Crystal record: Li2GaBS4 (I-4)

Li2GaBS4 was modelled from Cu2GaBS4 (I-4) by replacing Cu by Li.

How was it computed?
Structure relaxed by r2SCAN in our DFT code. Also run on that structure: the hybrid HSE06 (VASP). Relaxed separately: PBEsol (our DFT code).

Computing times, on virtual CPUs of a shared AMD EPYC server
Method | k-points | One run
r2SCAN (our DFT code) | 6×6×6 | 32 s on 1 CPU
PBEsol (our DFT code) | 6×6×6 | 36 s on 1 CPU
HISS (our DFT code) | 4×4×4 | 55 s on 1 CPU
HSE06 (VASP) | 4×4×4 | not given
RPA@r2SCAN (VASP) | n/a | not given
One run is the wall time to compute the 8-atom cell from scratch, at fixed geometry with those k-points, plus any analysis of its bands, orbitals and charges, which differs between methods. The RPA's time for a cell covers about twenty starts of its program, on the primitive cell and several k-meshes, which count as one run.

The formation energy's elemental references include the S8 molecule.

What does the calculation predict?
Property | r2SCAN | HSE06 | PBEsol
Band gap (eV) | 3.45 | 4.04 | 2.87
Formation energy (eV/atom) | −1.062 | n/a | −0.941
Volume per atom (Å³) | 17.42 | n/a | 17.14
Mean static permittivity | 7.5 | n/a | 8.0
Bulk modulus (GPa) | n/a | n/a | 57
Harmonic-mean electron mass (m_e) | 0.460 | n/a | 0.469

In r2SCAN the gap is direct; the valence edge is mainly S p. The cohesive energies that follow leave out zero-point motion and spin-orbit coupling. Auxiliary-field quantum Monte Carlo (AFQMC, in our DFT code with VASP) gives a cohesive energy of 4.12 ± 0.07 eV/atom at the r2SCAN geometry, while PBEsol gives 4.25, r2SCAN gives 4.04, Hartree-Fock gives 2.72 and the RPA on Hartree-Fock's orbitals gives 3.81.

What is known of its stability?
At 0 K, r2SCAN finds no imaginary vibration at the zone centre. The RPA's numerical error is about 5 meV per atom in a crystal with a clear gap and 15 in one without, or at times three times that, so it doesn't resolve smaller differences. In RPA@r2SCAN (VASP), at the r2SCAN geometry, this crystal's formation energy from the elements is −1.155 eV/atom.

Where are the atoms?
The crystal is tetragonal (I-4). Its primitive cell in JSON:
{"lattice_angstrom": [[-2.7373, 4.6484, -2.7373], [2.7373, 4.6484, 2.7373], [2.7373, -4.6484, -2.7373]], "species": ["B", "S", "S", "S", "S", "Li", "Li", "Ga"], "fractional": [[0.75, 0.25, 0.5], [0.6475, 0.1623, 0.0809], [0.8377, 0.9186, 0.4852], [0.0814, 0.5666, 0.9191], [0.4334, 0.3525, 0.5148], [0.0, 0.0, 0.0], [0.25, 0.75, 0.5], [0.5, 0.5, 0.0]]}

Li has 4 S at 2.38 to 2.49 Å; Ga has 4 S at 2.28 Å; B has 4 S at 1.94 Å.